Relaxed structures: Au2Cu8Si

The outermost plane of Au on both faces of a (100) film of Au2Cu8Si was replaced by Li, Ag or Pt. The film has 22 atoms in its cell. They relaxed, at the in-plane lattice that an earlier step gave it.

A (100) film of Au2Cu8Si, about 13 Å thick (on the ordered crystal's own axes), relaxed in PBEsol:
22
Lattice="3.727 0 0 0 5.8275 0 0 0 24.9484" pbc="T T F"
Au 0 4.758 6.565
Cu 1.863 0.634 7.263
Cu 0 2.337 7.673
Cu 1.863 4.025 8.192
Cu 0 0.12 8.826
Si 1.863 1.868 9.305
Cu 0 3.614 9.817
Cu 1.863 5.431 10.351
Cu 0 1.395 10.969
Cu 1.863 3.044 11.487
Au 0 4.745 12.124
Au 1.863 0.818 12.824
Cu 0 2.519 13.461
Cu 1.863 4.168 13.979
Cu 0 0.131 14.597
Cu 1.863 1.949 15.132
Si 0 3.695 15.643
Cu 1.863 5.443 16.123
Cu 0 1.537 16.756
Cu 1.863 3.225 17.275
Cu 0 4.929 17.686
Au 1.863 0.805 18.383

A (100) film of Au2Cu8Si, about 13 Å thick (on the ordered crystal's own axes), relaxed in r2SCAN:
22
Lattice="3.727 0 0 0 5.8275 0 0 0 24.9484" pbc="T T F"
Au 0 4.769 6.488
Cu 1.863 0.652 7.205
Cu 0 2.353 7.637
Cu 1.863 4.043 8.151
Cu 0 0.125 8.776
Si 1.863 1.875 9.26
Cu 0 3.619 9.787
Cu 1.863 5.443 10.321
Cu 0 1.392 10.938
Cu 1.863 3.037 11.459
Au 0 4.736 12.115
Au 1.863 0.827 12.833
Cu 0 2.526 13.489
Cu 1.863 4.171 14.011
Cu 0 0.12 14.628
Cu 1.863 1.943 15.161
Si 0 3.688 15.689
Cu 1.863 5.437 16.172
Cu 0 1.52 16.798
Cu 1.863 3.21 17.311
Cu 0 4.911 17.744
Au 1.863 0.793 18.461

A (100) film of Au2Cu8Si, about 13 Å thick (on the ordered crystal's own axes), with Li for the outermost Au, relaxed in PBEsol:
22
Lattice="3.727 0 0 0 5.8275 0 0 0 24.8166" pbc="T T F"
Li 0 4.663 6.366
Cu 1.863 0.626 7.31
Cu 0 2.257 7.728
Cu 1.863 4.035 8.113
Cu 0 5.757 8.657
Si 1.863 1.899 9.3
Cu 0 3.592 9.774
Cu 1.863 5.44 10.268
Cu 0 1.35 10.85
Cu 1.863 3.045 11.452
Au 0 4.75 12.06
Au 1.863 0.813 12.757
Cu 0 2.518 13.365
Cu 1.863 4.213 13.967
Cu 0 0.123 14.548
Cu 1.863 1.971 15.043
Si 0 3.664 15.517
Cu 1.863 5.633 16.159
Cu 0 1.528 16.703
Cu 1.863 3.306 17.089
Cu 0 4.937 17.506
Li 1.863 0.9 18.451

A (100) film of Au2Cu8Si, about 13 Å thick (on the ordered crystal's own axes), with Li for the outermost Au, relaxed in r2SCAN:
22
Lattice="3.727 0 0 0 5.8275 0 0 0 24.8166" pbc="T T F"
Li 0 4.672 6.284
Cu 1.863 0.629 7.255
Cu 0 2.267 7.687
Cu 1.863 4.039 8.059
Cu 0 5.763 8.605
Si 1.863 1.899 9.255
Cu 0 3.597 9.74
Cu 1.863 5.444 10.234
Cu 0 1.346 10.817
Cu 1.863 3.035 11.418
Au 0 4.74 12.051
Au 1.863 0.822 12.765
Cu 0 2.527 13.399
Cu 1.863 4.216 14
Cu 0 0.119 14.583
Cu 1.863 1.965 15.076
Si 0 3.663 15.562
Cu 1.863 5.627 16.211
Cu 0 1.524 16.758
Cu 1.863 3.295 17.13
Cu 0 4.934 17.562
Li 1.863 0.891 18.533

A (100) film of Au2Cu8Si, about 13 Å thick (on the ordered crystal's own axes), with Ag for the outermost Au, relaxed in PBEsol:
22
Lattice="3.727 0 0 0 5.8275 0 0 0 24.8166" pbc="T T F"
Ag 0 4.741 6.425
Cu 1.863 0.636 7.234
Cu 0 2.319 7.648
Cu 1.863 4.039 8.119
Cu 0 0.061 8.73
Si 1.863 1.877 9.255
Cu 0 3.612 9.755
Cu 1.863 5.436 10.283
Cu 0 1.384 10.884
Cu 1.863 3.044 11.426
Au 0 4.746 12.061
Au 1.863 0.817 12.756
Cu 0 2.519 13.391
Cu 1.863 4.178 13.932
Cu 0 0.127 14.533
Cu 1.863 1.951 15.062
Si 0 3.686 15.561
Cu 1.863 5.502 16.087
Cu 0 1.524 16.698
Cu 1.863 3.244 17.169
Cu 0 4.927 17.583
Ag 1.863 0.822 18.392

A (100) film of Au2Cu8Si, about 13 Å thick (on the ordered crystal's own axes), with Ag for the outermost Au, relaxed in r2SCAN:
22
Lattice="3.727 0 0 0 5.8275 0 0 0 24.8166" pbc="T T F"
Ag 0 4.751 6.339
Cu 1.863 0.652 7.177
Cu 0 2.331 7.61
Cu 1.863 4.053 8.072
Cu 0 0.065 8.677
Si 1.863 1.883 9.213
Cu 0 3.618 9.723
Cu 1.863 5.445 10.251
Cu 0 1.381 10.852
Cu 1.863 3.037 11.397
Au 0 4.737 12.052
Au 1.863 0.826 12.765
Cu 0 2.526 13.42
Cu 1.863 4.181 13.965
Cu 0 0.117 14.565
Cu 1.863 1.945 15.094
Si 0 3.68 15.604
Cu 1.863 5.498 16.14
Cu 0 1.51 16.744
Cu 1.863 3.231 17.206
Cu 0 4.911 17.64
Ag 1.863 0.812 18.477

A (100) film of Au2Cu8Si, about 13 Å thick (on the ordered crystal's own axes), with Pt for the outermost Au, relaxed in PBEsol:
22
Lattice="3.727 0 0 0 5.8275 0 0 0 24.8166" pbc="T T F"
Pt 0 4.735 6.634
Cu 1.863 0.565 7.216
Cu 0 2.315 7.564
Cu 1.863 3.98 8.139
Cu 0 0.143 8.783
Si 1.863 1.85 9.235
Cu 0 3.598 9.725
Cu 1.863 5.426 10.308
Cu 0 1.383 10.907
Cu 1.863 3.046 11.405
Au 0 4.735 12.05
Au 1.863 0.827 12.766
Cu 0 2.517 13.411
Cu 1.863 4.18 13.91
Cu 0 0.137 14.509
Cu 1.863 1.965 15.091
Si 0 3.713 15.581
Cu 1.863 5.42 16.033
Cu 0 1.583 16.677
Cu 1.863 3.248 17.253
Cu 0 4.998 17.601
Pt 1.863 0.828 18.183

A (100) film of Au2Cu8Si, about 13 Å thick (on the ordered crystal's own axes), with Pt for the outermost Au, relaxed in r2SCAN:
22
Lattice="3.727 0 0 0 5.8275 0 0 0 24.8166" pbc="T T F"
Pt 0 4.743 6.554
Cu 1.863 0.576 7.157
Cu 0 2.327 7.524
Cu 1.863 3.994 8.09
Cu 0 0.143 8.728
Si 1.863 1.854 9.187
Cu 0 3.6 9.694
Cu 1.863 5.433 10.278
Cu 0 1.373 10.869
Cu 1.863 3.037 11.37
Au 0 4.723 12.044
Au 1.863 0.84 12.773
Cu 0 2.526 13.446
Cu 1.863 4.19 13.947
Cu 0 0.129 14.539
Cu 1.863 1.963 15.123
Si 0 3.708 15.629
Cu 1.863 5.42 16.088
Cu 0 1.568 16.727
Cu 1.863 3.235 17.293
Cu 0 4.987 17.66
Pt 1.863 0.82 18.262
